Relaxed structures: Hg4SSeTe2

In Hg4SSeTe2, every Hg atom was replaced by Ge, Cd or Sn. Each began in the structure of Hg4SSeTe2, and the atoms and the lattice relaxed within its symmetry.

Hg4SSeTe2 (Pmm2), unstable to distortion according to a learned potential, relaxed in PBE (VASP):
{"group": "Pmm2", "cell": {"a": 4.123, "b": 6.018, "c": 8.414}, "sites": [["Hg", "1a", 0, 0, 0.5121], ["Hg", "1a", 0, 0, 0.9845], ["Hg", "1d", 0.5, 0.5, 0.2762], ["Hg", "1d", 0.5, 0.5, 0.7269], ["S", "1b", 0, 0.5, 0.5108], ["Se", "1c", 0.5, 0, 0.7373], ["Te", "1b", 0, 0.5, 0.9936], ["Te", "1c", 0.5, 0, 0.2586]]}

Ge4SSeTe2 (Pmm2), unstable to distortion according to a learned potential, relaxed in PBE (VASP):
{"group": "Pmm2", "cell": {"a": 4.06, "b": 5.848, "c": 8.421}, "sites": [["Ge", "1a", 0, 0, 0.4862], ["Ge", "1a", 0, 0, 0.9594], ["Ge", "1d", 0.5, 0.5, 0.304], ["Ge", "1d", 0.5, 0.5, 0.763], ["S", "1b", 0, 0.5, 0.4891], ["Se", "1c", 0.5, 0, 0.7511], ["Te", "1b", 0, 0.5, 0.997], ["Te", "1c", 0.5, 0, 0.2502]]}

Sn4SSeTe2 (Pmm2), held on the lattice of Hg4SSeTe2, relaxed in PBE (VASP):
{"group": "Pmm2", "cell": {"a": 4.122, "b": 6.019, "c": 8.415}, "sites": [["S", "1b", 0, 0.5, 0.5015], ["Se", "1c", 0.5, 0, 0.7477], ["Sn", "1a", 0, 0, 0.51], ["Sn", "1a", 0, 0, 0.9842], ["Sn", "1d", 0.5, 0.5, 0.2753], ["Sn", "1d", 0.5, 0.5, 0.7317], ["Te", "1b", 0, 0.5, 0.0013], ["Te", "1c", 0.5, 0, 0.2483]]}
